Relaxed structures: ZrMo2O8

A uniaxial stress strained ZrMo2O8 along [11-20]. Positive strain is tensile. The atoms and the rest of the lattice relaxed, so that the only stress is the imposed one.

ZrMo2O8 (P-3m1), -2% uniaxial strain along [11-20], relaxed in rev-vdW-DF2 (VASP):
{"group": "C2/m", "cell": {"a": 10.319, "b": 5.805, "c": 5.926, "beta": 90.44}, "sites": [["Mo", "4i", 0.1669, 0.5, 0.2999], ["O", "4i", 0.1748, 0, 0.8254], ["O", "4i", 0.1815, 0.5, 0.5885], ["O", "8j", 0.0756, 0.2514, 0.2138], ["Zr", "2a", 0, 0, 0]]}

ZrMo2O8 (P-3m1), -1% uniaxial strain along [11-20], relaxed in rev-vdW-DF2 (VASP):
{"group": "C2/m", "cell": {"a": 10.297, "b": 5.864, "c": 5.89, "beta": 90.44}, "sites": [["Mo", "4i", 0.1663, 0.5, 0.2999], ["O", "4i", 0.1732, 0, 0.8188], ["O", "4i", 0.1777, 0.5, 0.5905], ["O", "8j", 0.0773, 0.2518, 0.2108], ["Zr", "2a", 0, 0, 0]]}

ZrMo2O8 (P-3m1), +1% uniaxial strain along [11-20], relaxed in rev-vdW-DF2 (VASP) (doubtful: the cells may differ in a second way, such as a distortion that only some of them made, so their differences needn't come from the stated change):
{"group": "C2/m", "cell": {"a": 9.99, "b": 5.983, "c": 5.648, "beta": 93.52}, "sites": [["Mo", "4i", 0.1612, 0.5, 0.6926], ["O", "4i", 0.1266, 0.5, 0.3907], ["O", "4i", 0.1595, 0, 0.2601], ["O", "8j", 0.1009, 0.2467, 0.822], ["Zr", "2a", 0, 0, 0]]}

ZrMo2O8 (P-3m1), +2% uniaxial strain along [11-20], relaxed in rev-vdW-DF2 (VASP) (doubtful: the cells may differ in a second way, such as a distortion that only some of them made, so their differences needn't come from the stated change):
{"group": "C2/m", "cell": {"a": 9.864, "b": 6.042, "c": 5.561, "beta": 94.16}, "sites": [["Mo", "4i", 0.1559, 0.5, 0.689], ["O", "4i", 0.1183, 0.5, 0.3811], ["O", "4i", 0.1621, 0, 0.2681], ["O", "8j", 0.1022, 0.2457, 0.8228], ["Zr", "2a", 0, 0, 0]]}

ZrMo2O8 (P-3m1), +2% uniaxial strain along [11-20], other dimensions held, relaxed in rev-vdW-DF2 (VASP):
{"group": "C2/m", "cell": {"a": 10.26, "b": 6.042, "c": 5.874, "beta": 90.0}, "sites": [["Mo", "4i", 0.1653, 0.5, 0.7058], ["O", "4i", 0.1613, 0.5, 0.4143], ["O", "4i", 0.1667, 0, 0.2049], ["O", "8j", 0.0858, 0.2525, 0.8065], ["Zr", "2a", 0, 0, 0]]}
